Relaxed structures: Zr2Al

Films of Zr2Al with (11-20) faces were cut to different thicknesses. Each has the bulk's composition, and bare surfaces. The in-plane lattice was held at the bulk's, and all atoms relaxed.

The (11-20) surface of Zr2Al (P63/mmc), 4.9 Å film, relaxed in PBEsol (GPAW):
12
Lattice="5.8532 0 0 0 8.4109 0 0 0 15.4303" pbc="T T F"
Zr 1.463 1.265 6.382
Zr 4.39 7.146 6.382
Al 4.39 1.601 6.544
Al 1.463 6.81 6.544
Zr 0 4.205 6.812
Zr 2.927 4.205 6.812
Zr 0 0 8.619
Zr 2.927 0 8.619
Al 1.463 2.605 8.886
Al 4.39 5.806 8.886
Zr 4.39 2.94 9.048
Zr 1.463 5.471 9.048

The (11-20) surface of Zr2Al (P63/mmc), 7.3 Å film, relaxed in PBEsol (GPAW):
18
Lattice="5.8532 0 0 0 8.4109 0 0 0 17.8606" pbc="T T F"
Zr 1.463 1.352 6.547
Al 4.39 1.495 6.455
Al 1.463 6.916 6.455
Zr 4.39 7.059 6.547
Zr 0 4.205 6.646
Zr 2.927 4.205 6.646
Zr 0 0 8.93
Zr 2.927 0 8.93
Al 1.463 2.787 8.93
Zr 4.39 2.776 8.93
Zr 1.463 5.634 8.93
Al 4.39 5.624 8.93
Zr 0 4.205 11.215
Zr 2.927 4.205 11.215
Zr 1.463 1.352 11.314
Zr 4.39 7.059 11.314
Al 4.39 1.495 11.406
Al 1.463 6.916 11.406

The (11-20) surface of Zr2Al (P63/mmc), 9.7 Å film, relaxed in PBEsol (GPAW):
24
Lattice="5.8532 0 0 0 8.4109 0 0 0 20.2909" pbc="T T F"
Zr 1.463 1.364 6.519
Al 4.39 1.495 6.505
Al 1.463 6.916 6.505
Zr 4.39 7.047 6.519
Zr 0 4.205 6.66
Zr 2.927 4.205 6.66
Zr 0 0 8.834
Zr 2.927 0 8.834
Al 1.463 2.806 8.926
Al 4.39 5.605 8.926
Zr 4.39 2.811 8.97
Zr 1.463 5.6 8.97
Zr 1.463 1.394 11.321
Zr 4.39 7.017 11.321
Al 4.39 1.4 11.365
Al 1.463 7.011 11.365
Zr 0 4.205 11.457
Zr 2.927 4.205 11.457
Zr 0 0 13.631
Zr 2.927 0 13.631
Al 1.463 2.71 13.786
Zr 4.39 2.842 13.772
Zr 1.463 5.569 13.772
Al 4.39 5.701 13.786
